Relaxed structures: CoAgAl

Films of CoAgAl with (100) faces were cut to different thicknesses. Each has the bulk's composition, and bare surfaces. The in-plane lattice was held at the bulk's, and all atoms relaxed.

CoAgAl (I4mm), relaxed in PBE (VASP):
{"group": "I4mm", "cell": {"a": 2.921, "c": 9.848}, "sites": [["Ag", "2a", 0, 0, 0.0016], ["Al", "2a", 0, 0, 0.311], ["Co", "2a", 0, 0, 0.6873]]}

The (100) surface of CoAgAl (I4mm), 4.4 Å film, relaxed in PBE (VASP):
9
Lattice="2.9208 0 0 0 9.8478 0 0 0 15.9209" pbc="T T F"
Ag 1.46 4.908 6.112
Al 1.46 2.134 6.578
Co 1.46 7.782 6.854
Ag 0 0.054 7.96
Co 0 3.493 7.96
Al 0 6.197 7.96
Co 1.46 7.782 9.067
Al 1.46 2.134 9.342
Ag 1.46 4.908 9.809

The (100) surface of CoAgAl (I4mm), 5.8 Å film, relaxed in PBE (VASP):
12
Lattice="2.9208 0 0 0 9.8478 0 0 0 17.3813" pbc="T T F"
Ag 1.46 4.905 6.466
Al 1.46 2.285 6.671
Co 1.46 7.652 6.824
Ag 0 0.042 7.217
Al 0 6.359 8.159
Co 0 3.376 8.314
Co 1.46 8.3 9.067
Al 1.46 1.435 9.222
Ag 1.46 4.966 10.164
Co 0 2.728 10.558
Al 0 7.209 10.71
Ag 0 9.829 10.915

The (100) surface of CoAgAl (I4mm), 7.3 Å film, relaxed in PBE (VASP):
15
Lattice="2.9208 0 0 0 9.8478 0 0 0 18.8418" pbc="T T F"
Al 1.46 1.887 6.541
Ag 1.46 4.951 6.463
Co 1.46 7.97 6.769
Ag 0 0.025 7.895
Co 0 3.124 7.91
Al 0 6.66 8.004
Al 1.46 1.911 9.421
Ag 1.46 4.844 9.421
Co 1.46 8.02 9.421
Al 0 6.66 10.837
Ag 0 0.025 10.947
Co 0 3.124 10.932
Co 1.46 7.97 12.073
Al 1.46 1.887 12.301
Ag 1.46 4.951 12.379
